Relaxed structures: BaInP

In BaInP, a fraction x of the P atoms was replaced by As. Every composition used one cell of 12 atoms with 4 of these sites, and the atoms and the lattice relaxed.

BaInP (Pnma), relaxed in PBEsol (VASP):
{"group": "Pnma", "cell": {"a": 7.578, "b": 4.96, "c": 9.3}, "sites": [["Ba", "4c", 0.1328, 0.25, 0.839], ["In", "4c", 0.0074, 0.75, 0.5795], ["P", "4c", 0.1576, 0.25, 0.1776]]}

Ba4In4AsP3 (Pm), relaxed in PBEsol (VASP):
{"group": "Pm", "cell": {"a": 7.632, "b": 4.974, "c": 9.349, "beta": 90.45}, "sites": [["As", "1b", 0.6559, 0.5, 0.675], ["Ba", "1a", 0.363, 0, 0.6606], ["Ba", "1a", 0.8699, 0, 0.842], ["Ba", "1b", 0.133, 0.5, 0.1626], ["Ba", "1b", 0.6333, 0.5, 0.3346], ["In", "1a", 0.0093, 0, 0.4194], ["In", "1a", 0.5069, 0, 0.0804], ["In", "1b", 0.488, 0.5, 0.9245], ["In", "1b", 0.999, 0.5, 0.5777], ["P", "1a", 0.3427, 0, 0.3217], ["P", "1a", 0.8421, 0, 0.178], ["P", "1b", 0.1569, 0.5, 0.8236]]}

Ba2In2AsP (Pmn21), relaxed in PBEsol (VASP):
{"group": "Pmn2_1", "cell": {"a": 4.987, "b": 7.689, "c": 9.395}, "sites": [["As", "2a", 0, 0.9064, 0.1754], ["Ba", "2a", 0, 0.3867, 0.6623], ["Ba", "2a", 0, 0.8799, 0.8372], ["In", "2a", 0, 0.2497, 0.0787], ["In", "2a", 0, 0.7363, 0.4235], ["P", "2a", 0, 0.407, 0.3228]]}

Ba4In4As3P (Pm), relaxed in PBEsol (VASP):
{"group": "Pm", "cell": {"a": 7.741, "b": 5.001, "c": 9.445, "beta": 90.5}, "sites": [["As", "1a", 0.3446, 0, 0.3238], ["As", "1b", 0.1554, 0.5, 0.8259], ["As", "1b", 0.6549, 0.5, 0.6744], ["Ba", "1a", 0.3648, 0, 0.6622], ["Ba", "1a", 0.8651, 0, 0.8409], ["Ba", "1b", 0.1305, 0.5, 0.1642], ["Ba", "1b", 0.6377, 0.5, 0.3334], ["In", "1a", 0.0025, 0, 0.4202], ["In", "1a", 0.5134, 0, 0.0774], ["In", "1b", 0.4953, 0.5, 0.9253], ["In", "1b", 0.9927, 0.5, 0.5747], ["P", "1a", 0.8432, 0, 0.1776]]}

BaInAs (Pnma), relaxed in PBEsol (VASP):
{"group": "Pnma", "cell": {"a": 7.794, "b": 5.014, "c": 9.493}, "sites": [["As", "4c", 0.1548, 0.25, 0.1748], ["Ba", "4c", 0.1353, 0.25, 0.8363], ["In", "4c", 0.0069, 0.75, 0.5757]]}
